Computed properties of Pb2MgSe2Te (P-3m1)

Pb2MgSe2Te was modelled from Cd2ZnSe2Te (P-3m1; itself made from CdSe by substitution) by replacing Cd by Pb, then replacing Zn by Mg.

How was it computed?
VASP relaxed the cell in r2SCAN, with PBE PAW potentials (Mg, Se, Te, Pb_d), a 450 eV cutoff, Gaussian smearing of 0.1 eV. That geometry also served for SCAN (VASP). A copy was also relaxed with PBEsol (GPAW) and the machine-learned potential SevenNet-l3i5.

Computing times, on virtual CPUs of a shared server
Method | k-points | One run
r2SCAN (VASP) | 10×10×4 | not given
r2SCAN (GPAW) | 10×10×4 | 5.8 min on 8 CPUs
PBEsol (GPAW) | 10×10×4 | 4.9 min on 2 CPUs
SCAN (VASP) | 10×10×4 | not given
SevenNet-l3i5 | n/a | under 1 s on 1 CPU
One run is the wall time to compute the 6-atom cell from scratch, at fixed geometry with those k-points, plus any analysis of its bands, orbitals and charges, which differs between methods.

Spin-orbit coupling is left out of the properties listed below, though the crystal holds Pb and Te.

Where are the atoms?
The crystal is trigonal (P-3m1). Its primitive cell in extended XYZ format, in Å:
6
Lattice="4.2684 0 0 -2.1342 3.6965 0 0 0 10.6949" pbc="T T T"
Mg 0 0 5.347
Se 2.134 1.232 6.777
Se 0 2.464 3.918
Pb 0 2.464 8.651
Pb 2.134 1.232 2.044
Te 0 0 0

Mg has 6 Se at 2.85 Å.

What does the calculation predict?
Property | r2SCAN | PBEsol | SevenNet-l3i5 | SCAN
Band gap (eV) | 0.74 | 0.32 | n/a | 0.65
Formation energy (eV/atom) | −0.807 | −0.659 | −0.680 | n/a
Volume per atom (Å³) | 28.12 | 27.18 | 28.54 | n/a
Bulk modulus (GPa) | n/a | n/a | 49 | n/a
Harmonic-mean electron mass (m_e) | 0.242 | 0.203 | n/a | 0.236
Harmonic-mean hole mass (m_e) | 0.23 | 0.22 | n/a | 0.22

In r2SCAN the gap is indirect; the valence edge is mainly Se p, Pb s and Te p.

What is known of its stability?
At 0 K, SevenNet-l3i5 finds no imaginary vibration in a supercell of 24 atoms.